Mg4NiCu (P4/mcc)

The starting structure is a calculated one from the Alexandria database (agm005878870).

How was it computed?
The geometry is from r2SCAN (our DFT code, 500 eV cutoff) under symmetry constraints. Single-point runs followed with the hybrid HSE06 (our DFT code). Values from PBEsol (our DFT code) and the machine-learned potential MACE-MPA-0 follow a separate relaxation.

Computing times, on virtual CPUs of a shared AMD EPYC server
Method | k-points | One run
r2SCAN (our DFT code) | 5×5×6 | 46 s on 1 CPU
r2SCAN (VASP) | 5×5×6 | not given
PBEsol (our DFT code) | 5×5×6 | 29 s on 1 CPU
r2SCAN+rVV10 (our DFT code) | 5×5×6 | 28 s on 1 CPU
TM (VASP) | 5×5×6 | not given
HSE06 (our DFT code) | 5×5×6 | 74 s on 6 CPUs
MACE-MPA-0 | n/a | under 1 s on 1 CPU
One run is the wall time to compute the 12-atom cell from scratch, at fixed geometry with those k-points, plus any analysis of its bands, orbitals and charges, which differs between methods.

The properties listed below are for a state with no moment on Ni. HSE06 tends to make a metal's bands too wide and its moments too large, so a GGA is often nearer to measurement. The density of states is a broadened average over interpolated bands, and can be 20% or more from the value at the Fermi level itself.

Where are the atoms?
The crystal is tetragonal (P4/mcc). Its primitive cell in POSCAR format:
Mg4NiCu
1.0
6.3024 0 0
0 6.3024 0
0 0 5.2381
Mg Ni Cu
8 2 2
Direct
0.1651 0.3207 0
0.8349 0.6793 0
0.6793 0.1651 0
0.3207 0.8349 0
0.1651 0.6793 0.5
0.8349 0.3207 0.5
0.6793 0.8349 0.5
0.3207 0.1651 0.5
0 0 0.25
0 0 0.75
0.5 0.5 0.25
0.5 0.5 0.75

What does the calculation predict?
Property | r2SCAN | HSE06 | PBEsol | MACE-MPA-0
Formation energy (eV/atom) | −0.105 | n/a | −0.118 | −0.136
Volume per atom (Å³) | 17.34 | n/a | 17.23 | 17.84
Bulk modulus (GPa) | n/a | n/a | 62 | 54
Density of states within 0.4 eV of E_F (states/eV per atom) | 0.38 | 0.31 | 0.40 | n/a
Highest phonon at Γ (cm⁻¹) | n/a | n/a | 291 | 263

It has no band gap in r2SCAN. It has none in HSE06 either. The force field EAM has no result, as it relaxes the parent to another structure.

What is known of its stability?
At 0 K, PBEsol finds no imaginary vibration at the zone centre.